Relaxed structures: YRhSi

In YRhSi, a fraction x of the Si atoms was replaced by Pb. Every composition used one cell of 12 atoms with 4 of these sites, and the atoms and the lattice relaxed.

YRhSi (P4/nmm), relaxed in r2SCAN (our DFT code):
{"group": "P4/nmm", "origin": 2, "cell": {"a": 4.056, "c": 6.843}, "sites": [["Rh", "2a", 0.25, 0.75, 0], ["Si", "2c", 0.25, 0.25, 0.2012], ["Y", "2c", 0.25, 0.25, 0.6714]]}

YRhSi (P4/nmm), relaxed in LDA (VASP):
{"group": "P4/nmm", "origin": 2, "cell": {"a": 4.0, "c": 6.721}, "sites": [["Rh", "2a", 0.25, 0.75, 0], ["Si", "2c", 0.25, 0.25, 0.2051], ["Y", "2c", 0.25, 0.25, 0.6697]]}

YRhSi (P4/nmm), relaxed in r2SCAN+SOC (our DFT code):
{"group": "P4/nmm", "origin": 2, "cell": {"a": 4.056, "c": 6.844}, "sites": [["Rh", "2a", 0.25, 0.75, 0], ["Si", "2c", 0.25, 0.25, 0.2014], ["Y", "2c", 0.25, 0.25, 0.6716]]}

YRhSi (P4/nmm), relaxed in HSE03 (our DFT code):
{"group": "P4/nmm", "origin": 2, "cell": {"a": 4.029, "c": 6.928}, "sites": [["Rh", "2a", 0.25, 0.75, 0], ["Si", "2c", 0.25, 0.25, 0.8012], ["Y", "2c", 0.25, 0.25, 0.3251]]}

Y4Rh4PbSi3 (I4mm), relaxed in PBEsol (our DFT code):
{"group": "I4mm", "cell": {"a": 5.823, "c": 13.714}, "sites": [["Pb", "2a", 0, 0, 0.1267], ["Rh", "8c", 0.2468, 0.2468, 0.7556], ["Si", "2a", 0, 0, 0.6548], ["Si", "4b", 0, 0.5, 0.3521], ["Y", "2a", 0, 0, 0.4137], ["Y", "2a", 0, 0, 0.9043], ["Y", "4b", 0, 0.5, 0.0869]]}

Y4Rh4PbSi3 (I4mm), relaxed in r2SCAN+SOC (our DFT code):
{"group": "I4mm", "cell": {"a": 5.879, "c": 13.809}, "sites": [["Pb", "2a", 0, 0, 0.1259], ["Rh", "8c", 0.2464, 0.2464, 0.7557], ["Si", "2a", 0, 0, 0.656], ["Si", "4b", 0, 0.5, 0.3512], ["Y", "2a", 0, 0, 0.412], ["Y", "2a", 0, 0, 0.9032], ["Y", "4b", 0, 0.5, 0.0888]]}

Y2Rh2PbSi (Imma), relaxed in PBEsol (our DFT code):
{"group": "Imma", "cell": {"a": 5.96, "b": 5.979, "c": 13.809}, "sites": [["Pb", "4e", 0, 0.25, 0.1233], ["Rh", "8g", 0.25, 0.0081, 0.75], ["Si", "4e", 0, 0.25, 0.6546], ["Y", "4e", 0, 0.25, 0.4094], ["Y", "4e", 0, 0.25, 0.8986]]}

Y2Rh2PbSi (Imma), relaxed in LDA (VASP):
{"group": "Imma", "cell": {"a": 5.922, "b": 5.938, "c": 13.671}, "sites": [["Pb", "4e", 0, 0.25, 0.1233], ["Rh", "8g", 0.25, 0.0076, 0.75], ["Si", "4e", 0, 0.25, 0.6531], ["Y", "4e", 0, 0.25, 0.4096], ["Y", "4e", 0, 0.25, 0.8984]]}

Y2Rh2PbSi (Imma), relaxed in r2SCAN+SOC (our DFT code):
{"group": "Imma", "cell": {"a": 6.015, "b": 6.038, "c": 13.905}, "sites": [["Pb", "4e", 0, 0.25, 0.6229], ["Rh", "8g", 0.25, 0.0096, 0.25], ["Si", "4e", 0, 0.25, 0.1555], ["Y", "4e", 0, 0.25, 0.3974], ["Y", "4e", 0, 0.25, 0.9068]]}

Y2Rh2PbSi (Imma), relaxed in HSE06 (our DFT code):
{"group": "Imma", "cell": {"a": 5.975, "b": 6.005, "c": 14.025}, "sites": [["Pb", "4e", 0, 0.25, 0.3752], ["Rh", "8g", 0.25, 0.01, 0.75], ["Si", "4e", 0, 0.25, 0.8439], ["Y", "4e", 0, 0.25, 0.0939], ["Y", "4e", 0, 0.25, 0.6023]]}

Y2Rh2PbSi (Imma), relaxed in HSE03 (our DFT code):
{"group": "Imma", "cell": {"a": 5.987, "b": 6.017, "c": 13.991}, "sites": [["Pb", "4e", 0, 0.25, 0.1247], ["Rh", "8g", 0.25, 0.0103, 0.75], ["Si", "4e", 0, 0.25, 0.6563], ["Y", "4e", 0, 0.25, 0.4065], ["Y", "4e", 0, 0.25, 0.898]]}

Y4Rh4Pb3Si (I4mm), relaxed in PBEsol (our DFT code):
{"group": "I4mm", "cell": {"a": 6.103, "c": 13.852}, "sites": [["Pb", "2a", 0, 0, 0.3792], ["Pb", "4b", 0, 0.5, 0.1276], ["Rh", "8c", 0.2445, 0.2445, 0.7559], ["Si", "2a", 0, 0, 0.8464], ["Y", "2a", 0, 0, 0.0939], ["Y", "2a", 0, 0, 0.6068], ["Y", "4b", 0, 0.5, 0.3973]]}

Y4Rh4Pb3Si (I4mm), relaxed in r2SCAN+SOC (our DFT code):
{"group": "I4mm", "cell": {"a": 6.162, "c": 13.938}, "sites": [["Pb", "2a", 0, 0, 0.3787], ["Pb", "4b", 0, 0.5, 0.127], ["Rh", "8c", 0.2429, 0.2429, 0.756], ["Si", "2a", 0, 0, 0.8467], ["Y", "2a", 0, 0, 0.0976], ["Y", "2a", 0, 0, 0.6079], ["Y", "4b", 0, 0.5, 0.3957]]}

YRhPb (P4/nmm), relaxed in r2SCAN (our DFT code):
{"group": "P4/nmm", "origin": 2, "cell": {"a": 4.467, "c": 6.978}, "sites": [["Pb", "2c", 0.25, 0.25, 0.2523], ["Rh", "2a", 0.25, 0.75, 0], ["Y", "2c", 0.25, 0.25, 0.7247]]}

YRhPb (P4/nmm), relaxed in PBEsol (our DFT code):
{"group": "P4/nmm", "origin": 2, "cell": {"a": 4.414, "c": 6.934}, "sites": [["Pb", "2c", 0.25, 0.25, 0.253], ["Rh", "2a", 0.25, 0.75, 0], ["Y", "2c", 0.25, 0.25, 0.7215]]}

YRhPb (P4/nmm), relaxed in r2SCAN+SOC (our DFT code):
{"group": "P4/nmm", "origin": 2, "cell": {"a": 4.454, "c": 6.975}, "sites": [["Pb", "2c", 0.25, 0.25, 0.2537], ["Rh", "2a", 0.25, 0.75, 0], ["Y", "2c", 0.25, 0.25, 0.7243]]}

YRhPb (P4/nmm), relaxed in HSE06 (our DFT code):
{"group": "P4/nmm", "origin": 2, "cell": {"a": 4.446, "c": 6.983}, "sites": [["Pb", "2c", 0.25, 0.25, 0.2499], ["Rh", "2a", 0.25, 0.75, 0], ["Y", "2c", 0.25, 0.25, 0.7232]]}

YRhPb (P4/nmm), relaxed in HSE03 (our DFT code):
{"group": "P4/nmm", "origin": 2, "cell": {"a": 4.453, "c": 6.981}, "sites": [["Pb", "2c", 0.25, 0.25, 0.7496], ["Rh", "2a", 0.25, 0.75, 0], ["Y", "2c", 0.25, 0.25, 0.2764]]}
